Magnetic moments of NdMn9Si2 (I41/amd)

The starting structure is that of PrNi9Si2 (I41/amd), with Pr replaced by Nd, and Ni replaced by Mn.

VASP relaxed the atoms and the lattice in PBE, with PBE PAW potentials (Si, Mn_pv, Nd_3), a 520 eV cutoff, Gaussian smearing of 0.1 eV and 5×5×5 k-points along the computed cell's own vectors. The spins are collinear and spin–orbit coupling is left out, so no moment has an orbital part. An atom's moment is the part within a sphere round it, so the atoms' moments needn't add up to the cell's. In a test, such moments on V to Ni lay typically 0.2 to 0.4 μB from measured ordered moments.

Computing times, on virtual CPUs of a shared server
Method | k-points | Work | Runs | Total CPU time
PBE (VASP) | 5×5×5 | 1 cell of 24 atoms, relaxed | 3 | 6.3 h
A total includes any relaxation, mostly from another method's geometry, and further runs for band edges, spin states, other properties or references, whose cells and meshes can differ.

The 4f electrons of Nd are frozen in the core, as in Nd³⁺, so no computed moment includes theirs. By Hund's rules the free ion has 3.27 μB, from spin and orbit together, and a crystal's field can lower that. The PBE formation energy is against the pure elements, each relaxed by the same method, and has no fitted corrections. In a test on known compounds, such values lay typically 0.05 eV per atom from measured enthalpies, and over 0.18 in one case of ten. It doesn't show whether the crystal is stable against other compounds.

The crystal is tetragonal, I41/amd (No. 141, origin choice 1), with a = 9.889 Å, c = 6.324 Å. These and the sites are of the conventional cell, and the computed one has 24 atoms.

Element | Site | Position | Spin moment in PBE, without the 4f electrons of Nd (μB)
Si | 8c | 0, 1/4, 0.1250 | −0.05
Mn | 4a | 0, 0, 0 | 2.25
Mn | 32i | 0.2070, 0.1249, 0.1932 | 0.85
Nd | 4b | 0, 0, 1/2 | −0.06

Property | Method and value
Net spin moment of the 24-atom cell, without the 4f electrons of Nd | PBE gives 17.91 μB
Formation energy | PBE gives −0.121 eV/atom
Volume | PBE gives 12.88 Å³ per atom

In PBE the state given has parallel spins, and no gap or one of under 0.1 eV. Its spins started with sizes of 4 μB on Mn. The crystal was relaxed from a start with parallel spins. No other order was tried, so the true one is left open. The relaxation kept the symmetry of the atoms and their starting spins. Any distortions of under 0.02 Å were then averaged out.